Relaxed structures: BaCu2P4

Films of BaCu2P4 with (010) faces were cut to different thicknesses. Each has the bulk's composition, and bare surfaces. The in-plane lattice was held at the bulk's, and all atoms relaxed.

BaCu2P4 (Fddd), relaxed in r2SCAN:
{"group": "Fddd", "origin": 2, "cell": {"a": 5.437, "b": 10.205, "c": 18.94}, "sites": [["Ba", "8b", 0.125, 0.125, 0.625], ["Cu", "16g", 0.125, 0.125, 0.0033], ["P", "32h", 0.0578, 0.3154, 0.0707]]}

BaCu2P4 (Fddd), relaxed in PBEsol:
{"group": "Fddd", "origin": 2, "cell": {"a": 5.384, "b": 10.048, "c": 18.879}, "sites": [["Ba", "8b", 0.125, 0.125, 0.625], ["Cu", "16g", 0.125, 0.125, 0.0033], ["P", "32h", 0.0581, 0.3151, 0.0705]]}

The (010) surface of BaCu2P4 (Fddd), 5.0 Å film, relaxed in r2SCAN:
14
Lattice="9.8566 -0.0157 0 -1.4906 5.2275 0 0 0 16.7156" pbc="T T F"
P 3.287 1.939 6.427
P 5.079 3.273 6.427
Ba 0 0 7.186
Cu 6.697 2.095 7.432
Cu 1.669 3.117 7.432
P 3.82 0.071 7.574
P 4.546 5.141 7.574
P 0.363 2.535 9.141
P 8.003 2.677 9.141
Cu 7.342 0.496 9.284
Cu 1.024 4.716 9.284
Ba 4.183 2.606 9.53
P 0.896 0.667 10.288
P 7.47 4.545 10.288

The (010) surface of BaCu2P4 (Fddd), 5.0 Å film, relaxed in PBEsol:
14
Lattice="9.8156 -0.0002 0 -1.4763 5.1772 0 0 0 16.7156" pbc="T T F"
P 3.27 1.928 6.426
P 5.069 3.249 6.426
Ba 0 0 7.238
Cu 6.685 2.091 7.429
Cu 1.655 3.086 7.429
P 3.801 0.068 7.566
P 4.539 5.109 7.566
P 0.369 2.52 9.15
P 7.97 2.657 9.15
Cu 7.301 0.497 9.287
Cu 1.039 4.68 9.287
Ba 4.17 2.589 9.478
P 0.9 0.66 10.29
P 7.44 4.517 10.29

The (010) surface of BaCu2P4 (Fddd), 7.5 Å film, relaxed in r2SCAN:
21
Lattice="9.8566 -0.0157 0 -1.4906 5.2275 0 0 0 19.2275" pbc="T T F"
P 3.31 1.923 6.403
P 5.056 3.289 6.403
Ba 0 0 7.165
Cu 6.643 2.061 7.374
Cu 1.723 3.151 7.374
P 3.826 0.07 7.608
P 4.54 5.141 7.608
P 0.34 2.558 9.005
P 8.026 2.654 9.005
Cu 7.083 0.607 9.614
Ba 4.183 2.606 9.614
Cu 1.282 4.605 9.614
P 0.893 0.62 10.222
P 7.473 4.592 10.222
P 5.823 0.64 11.62
P 2.543 4.572 11.62
Cu 2.381 0.846 11.854
Cu 5.985 4.366 11.854
Ba -0.745 2.614 12.063
P 5.285 2.486 12.824
P 3.081 2.726 12.824

The (010) surface of BaCu2P4 (Fddd), 7.5 Å film, relaxed in PBEsol:
21
Lattice="9.8156 -0.0002 0 -1.4763 5.1772 0 0 0 19.2275" pbc="T T F"
P 3.296 1.909 6.435
P 5.043 3.268 6.435
Ba 0 0 7.221
Cu 6.627 2.054 7.385
Cu 1.712 3.123 7.385
P 3.805 0.072 7.631
P 4.534 5.105 7.631
P 0.347 2.541 9.014
P 7.993 2.636 9.014
Cu 7.055 0.612 9.614
Ba 4.17 2.589 9.614
Cu 1.284 4.565 9.614
P 0.897 0.613 10.214
P 7.443 4.564 10.214
P 5.806 0.643 11.596
P 2.533 4.534 11.596
Cu 2.364 0.838 11.842
Cu 5.975 4.339 11.842
Ba -0.738 2.589 12.007
P 5.27 2.472 12.793
P 3.069 2.705 12.793

The (010) surface of BaCu2P4 (Fddd), 10.0 Å film, relaxed in r2SCAN:
28
Lattice="9.8566 -0.0157 0 -1.4906 5.2275 0 0 0 21.7394" pbc="T T F"
P 3.307 1.926 6.387
P 5.059 3.286 6.387
Ba 0 0 7.135
Cu 6.66 2.073 7.353
Cu 1.706 3.139 7.353
P 3.822 0.059 7.559
P 4.544 5.153 7.559
P 0.345 2.529 8.992
P 8.021 2.683 8.992
Cu 7.127 0.582 9.532
Cu 1.239 4.63 9.532
Ba 4.183 2.606 9.567
P 0.904 0.62 10.215
P 7.461 4.592 10.215
P 5.833 0.612 11.524
P 2.533 4.6 11.524
Cu 2.199 0.59 12.207
Ba -0.745 2.614 12.173
Cu 6.167 4.622 12.207
P 5.274 2.521 12.747
P 3.092 2.691 12.747
P 8.75 0.051 14.181
P -0.384 5.161 14.181
Cu 1.732 2.081 14.386
Cu 6.634 3.131 14.386
Ba 4.928 -0.008 14.604
P 8.235 1.918 15.353
P 0.131 3.294 15.353

The (010) surface of BaCu2P4 (Fddd), 10.0 Å film, relaxed in PBEsol:
28
Lattice="9.8156 -0.0002 0 -1.4763 5.1772 0 0 0 21.7394" pbc="T T F"
P 3.291 1.913 6.434
P 5.048 3.264 6.434
Ba 0 0 7.216
Cu 6.649 2.067 7.383
Cu 1.691 3.11 7.383
P 3.801 0.058 7.596
P 4.538 5.119 7.596
P 0.351 2.514 9.026
P 7.989 2.663 9.026
Cu 7.102 0.587 9.552
Ba 4.17 2.589 9.573
Cu 1.238 4.59 9.552
P 0.906 0.618 10.239
P 7.434 4.559 10.239
P 5.813 0.618 11.5
P 2.526 4.559 11.5
Cu 2.194 0.587 12.188
Ba -0.738 2.589 12.167
Cu 6.145 4.59 12.188
P 5.258 2.514 12.713
P 3.081 2.663 12.713
P 8.709 0.058 14.144
P -0.37 5.119 14.144
Cu 1.741 2.068 14.357
Cu 6.598 3.109 14.357
Ba 4.908 0 14.524
P 8.199 1.913 15.305
P 0.14 3.264 15.305

The (010) surface of BaCu2P4 (Fddd), 12.6 Å film, relaxed in r2SCAN:
35
Lattice="9.8566 -0.0157 0 -1.4906 5.2275 0 0 0 24.2513" pbc="T T F"
P 3.308 1.926 6.378
P 5.058 3.286 6.378
Ba 0 0 7.117
Cu 6.654 2.071 7.341
Cu 1.712 3.141 7.341
P 3.825 0.06 7.546
P 4.541 5.152 7.546
P 0.342 2.528 8.971
P 8.024 2.684 8.971
Cu 7.119 0.595 9.52
Cu 1.247 4.617 9.52
Ba 4.183 2.606 9.569
P 0.906 0.614 10.182
P 7.46 4.598 10.182
P 5.816 0.626 11.493
P 2.55 4.586 11.493
Cu 2.234 0.637 12.126
Ba -0.745 2.614 12.126
Cu 6.132 4.575 12.126
P 5.271 2.536 12.758
P 3.094 2.676 12.758
P 8.763 0.028 14.069
P -0.397 5.184 14.069
Ba 4.928 -0.008 14.683
Cu 2.004 1.963 14.732
Cu 6.362 3.249 14.732
P 8.233 1.951 15.28
P 0.133 3.26 15.28
P 3.281 1.966 16.706
P 5.085 3.245 16.706
Cu 6.745 1.75 16.91
Cu 1.621 3.462 16.91
Ba 0 0 17.134
P 3.826 0.108 17.873
P 4.54 5.104 17.873

The (010) surface of BaCu2P4 (Fddd), 12.6 Å film, relaxed in PBEsol:
35
Lattice="9.8156 -0.0002 0 -1.4763 5.1772 0 0 0 24.2513" pbc="T T F"
P 3.293 1.914 6.445
P 5.046 3.263 6.445
Ba 0 0 7.214
Cu 6.641 2.065 7.391
Cu 1.698 3.112 7.391
P 3.805 0.06 7.605
P 4.535 5.117 7.605
P 0.348 2.511 9.023
P 7.991 2.666 9.023
Cu 7.09 0.603 9.561
Ba 4.17 2.589 9.598
Cu 1.25 4.575 9.561
P 0.909 0.609 10.218
P 7.43 4.568 10.218
P 5.796 0.631 11.5
P 2.543 4.546 11.5
Cu 2.227 0.635 12.126
Ba -0.738 2.589 12.126
Cu 6.112 4.542 12.126
P 5.257 2.521 12.752
P 3.082 2.657 12.752
P 8.722 0.038 14.033
P -0.383 5.139 14.033
Ba 4.908 0 14.653
Cu 1.998 1.95 14.69
Cu 6.341 3.227 14.69
P 8.196 1.95 15.228
P 0.144 3.227 15.228
P 3.264 1.956 16.647
P 5.075 3.221 16.647
Cu 6.732 1.748 16.861
Cu 1.608 3.429 16.861
Ba 0 0 17.037
P 3.807 0.111 17.806
P 4.532 5.066 17.806
